Relaxed structures: PdNiGeSi

Films of PdNiGeSi with (100) faces were cut to different thicknesses. Each has the bulk's composition, and bare surfaces. Indices refer to the conventional cell of the ordered crystal (Pmn21). The in-plane lattice was held at the bulk's, and all atoms relaxed.

The (100) surface of PdNiGeSi (Pmn21), 3.4 Å film, relaxed in PBEsol:
8
Lattice="5.4508 0 0 0 5.9122 0 0 0 14.7239" pbc="T T F"
Ge 5.232 0.395 6.246
Pd 4.219 3.99 6.511
Ni 1.313 4.656 6.87
Si 2.347 2.784 7.211
Si 3.104 5.74 7.513
Ni 4.138 1.7 7.854
Pd 1.232 1.034 8.213
Ge 0.219 3.351 8.478
